Relaxed structures: HfNbO4

Films of HfNbO4 with (100) faces were cut to different thicknesses. Each has the bulk's composition, and bare surfaces. Indices refer to the conventional cell of the ordered crystal (Pmmn). On the tetragonal axes of the simpler crystal in which Nb and Hf aren't told apart, (100) is of the type {100}. The in-plane lattice was held at the bulk's, and all atoms relaxed.

The (100) surface of HfNbO4 (Pmmn), 3.6 Å film, relaxed in PBE:
12
Lattice="10.3855 0 0 0 3.5923 0 0 0 14.7873" pbc="T T F"
O 5.098 0 6.442
O 10.331 0 6.36
O 2.666 0 6.472
O 7.973 0 6.472
Hf 3.868 1.796 6.939
Nb 9.165 1.796 6.948
Nb 1.22 0 7.839
Hf 6.517 0 7.848
O 2.412 1.796 8.315
O 5.287 1.796 8.346
O 7.719 1.796 8.316
O 0.054 1.796 8.428

The (100) surface of HfNbO4 (Pmmn), 5.4 Å film, relaxed in PBE:
18
Lattice="10.3855 0 0 0 3.5923 0 0 0 16.5745" pbc="T T F"
O 2.806 0 6.416
O 5.296 0 6.478
Hf 3.893 1.796 6.626
O 0.166 0 6.725
O 8.143 0 6.713
Nb 9.081 1.796 6.998
Nb 1.297 0 8.287
Hf 6.352 0 8.287
O 0.273 1.796 8.287
O 2.571 1.796 8.287
O 5.006 1.796 8.287
O 7.409 1.796 8.287
Nb 9.081 1.796 9.576
O 0.166 0 9.849
O 8.143 0 9.861
Hf 3.893 1.796 9.949
O 5.296 0 10.097
O 2.806 0 10.158

The (100) surface of HfNbO4 (Pmmn), 7.1 Å film, relaxed in PBE:
24
Lattice="10.3855 0 0 0 3.5923 0 0 0 18.3617" pbc="T T F"
O 2.165 0 6.355
O 4.608 0 6.401
O 7.482 0 6.38
O 9.79 0 6.363
Hf 3.351 1.796 6.781
Nb 8.635 1.796 6.81
Nb 0.747 0 7.78
Hf 6.038 0 7.848
O 1.868 1.796 8.133
O 7.128 1.796 8.162
O 4.618 1.796 8.339
O 9.81 1.796 8.414
O 0.575 0 9.948
O 5.768 0 10.023
O 3.257 0 10.199
O 8.517 0 10.229
Hf 4.347 1.796 10.514
Nb 9.638 1.796 10.582
Nb 1.751 0 11.551
Hf 7.034 0 11.581
O 0.595 1.796 11.999
O 2.904 1.796 11.982
O 5.778 1.796 11.961
O 8.22 1.796 12.007
